Relaxed structures: AgAu

Films of AgAu were cut with (110) or (101) faces. Each has the bulk's composition, and bare surfaces. Indices refer to the conventional cell of the ordered crystal (P4/mmm). On the cubic axes of the simpler crystal in which Ag and Au aren't told apart, (110) is of the type {100} and (101) is of the type {111}. The in-plane lattice was held at the bulk's, and all atoms relaxed.

The (110) surface of AgAu (P4/mmm), 10.3 Å film, relaxed in PBE (Quantum ESPRESSO):
10
Lattice="4.2085 0 0 0 4.1144 0 0 0 21.2283" pbc="T T F"
Ag 0 2.057 6.477
Au 2.104 0 6.58
Ag 0 0 8.551
Au 2.104 2.057 8.559
Au 2.104 0 10.614
Ag 0 2.057 10.614
Ag 0 0 12.677
Au 2.104 2.057 12.67
Au 2.104 0 14.648
Ag 0 2.057 14.751

The (101) surface of AgAu (P4/mmm), 9.6 Å film, relaxed in PBE (Quantum ESPRESSO):
8
Lattice="5.1162 0 0 0 2.9094 0 0 0 20.1771" pbc="T T F"
Ag 3.492 0 6.475
Au 0.942 1.455 6.515
Ag 1.808 0 8.896
Au 4.356 1.455 8.901
Ag 0.143 0 11.281
Au 2.711 1.455 11.276
Ag 3.575 0 13.702
Au 1.009 1.455 13.662
